Relaxed structures: WMoGe2Si2

A uniaxial stress strained WMoGe2Si2 along [110]. Positive strain is tensile. The atoms and the rest of the lattice relaxed, so that the only stress is the imposed one.

WMoGe2Si2 (P4mm), -0.5% uniaxial strain along [110], relaxed in PBE (GPAW):
{"group": "Cmm2", "cell": {"a": 4.617, "b": 4.643, "c": 8.096}, "sites": [["Ge", "2a", 0, 0, 0.3336], ["Ge", "2b", 0, 0.5, 0.8356], ["Mo", "2a", 0, 0, 0.0037], ["Si", "2a", 0, 0, 0.6621], ["Si", "2b", 0, 0.5, 0.1612], ["W", "2b", 0, 0.5, 0.5038]]}

WMoGe2Si2 (P4mm), +0.5% uniaxial strain along [110], relaxed in PBE (GPAW):
{"group": "Cmm2", "cell": {"a": 4.638, "b": 4.664, "c": 8.079}, "sites": [["Ge", "2a", 0, 0, 0.6663], ["Ge", "2b", 0, 0.5, 0.1643], ["Mo", "2a", 0, 0, 0.9965], ["Si", "2a", 0, 0, 0.3379], ["Si", "2b", 0, 0.5, 0.8387], ["W", "2b", 0, 0.5, 0.4964]]}

WMoGe2Si2 (P4mm), +1% uniaxial strain along [110], relaxed in PBE (GPAW):
{"group": "Cmm2", "cell": {"a": 4.636, "b": 4.687, "c": 8.071}, "sites": [["Ge", "2a", 0, 0, 0.6662], ["Ge", "2b", 0, 0.5, 0.1642], ["Mo", "2a", 0, 0, 0.9965], ["Si", "2a", 0, 0, 0.3379], ["Si", "2b", 0, 0.5, 0.8387], ["W", "2b", 0, 0.5, 0.4964]]}

WMoGe2Si2 (P4mm), +1% uniaxial strain along [110], other dimensions held, relaxed in PBE (GPAW):
{"group": "Cmm2", "cell": {"a": 4.641, "b": 4.687, "c": 8.087}, "sites": [["Ge", "2a", 0, 0, 0.6662], ["Ge", "2b", 0, 0.5, 0.1642], ["Mo", "2a", 0, 0, 0.9964], ["Si", "2a", 0, 0, 0.338], ["Si", "2b", 0, 0.5, 0.8388], ["W", "2b", 0, 0.5, 0.4964]]}
